Relaxed structures: V2O5

Films of V2O5 with (010) faces were cut to different thicknesses. Each has the bulk's composition, and bare surfaces. The in-plane lattice was held at the bulk's, and all atoms relaxed.

The (010) surface of V2O5 (Pmmn), 5.8 Å film, relaxed in LDA (Quantum ESPRESSO):
7
Lattice="3.9649 0 0 0 3.5265 0 0 0 17.2326" pbc="T T F"
O 0.034 0 6.444
O 1.972 1.763 6.741
V 0.373 1.763 6.891
O 0.137 1.763 8.616
V 0.373 1.763 10.341
O 1.972 1.763 10.492
O 0.034 0 10.789

The (010) surface of V2O5 (Pmmn), 11.6 Å film, relaxed in r2SCAN (VASP):
14
Lattice="4.2731 0 0 0 3.5494 0 0 0 23.047" pbc="T T F"
O 4.168 0 6.445
O 1.884 1.775 6.745
V 0.291 1.775 6.891
O 0.007 1.775 8.628
V 0.465 1.775 10.342
O 2.055 1.775 10.314
O 0.018 0 10.738
O 4.255 1.775 12.309
O 2.218 0 12.733
V 3.808 0 12.705
O 4.267 0 14.419
V 3.982 0 16.156
O 2.389 0 16.302
O 0.105 1.775 16.602

The (010) surface of V2O5 (Pmmn), 17.4 Å film, relaxed in r2SCAN (VASP):
21
Lattice="4.2731 0 0 0 3.5494 0 0 0 28.8613" pbc="T T F"
O 4.216 0 6.444
O 1.933 1.775 6.739
V 0.34 1.775 6.889
O 0.061 1.775 8.627
V 0.52 1.775 10.342
O 2.11 1.775 10.312
O 0.075 0 10.739
O 0.043 1.775 12.318
O 2.275 0 12.727
V 3.866 0 12.71
O 0.035 0 14.431
O 2.275 0 16.134
V 3.866 0 16.152
O 0.043 1.775 16.543
O 0.075 0 18.123
V 0.52 1.775 18.519
O 2.11 1.775 18.55
O 0.061 1.775 20.234
V 0.34 1.775 21.972
O 1.933 1.775 22.122
O 4.216 0 22.417
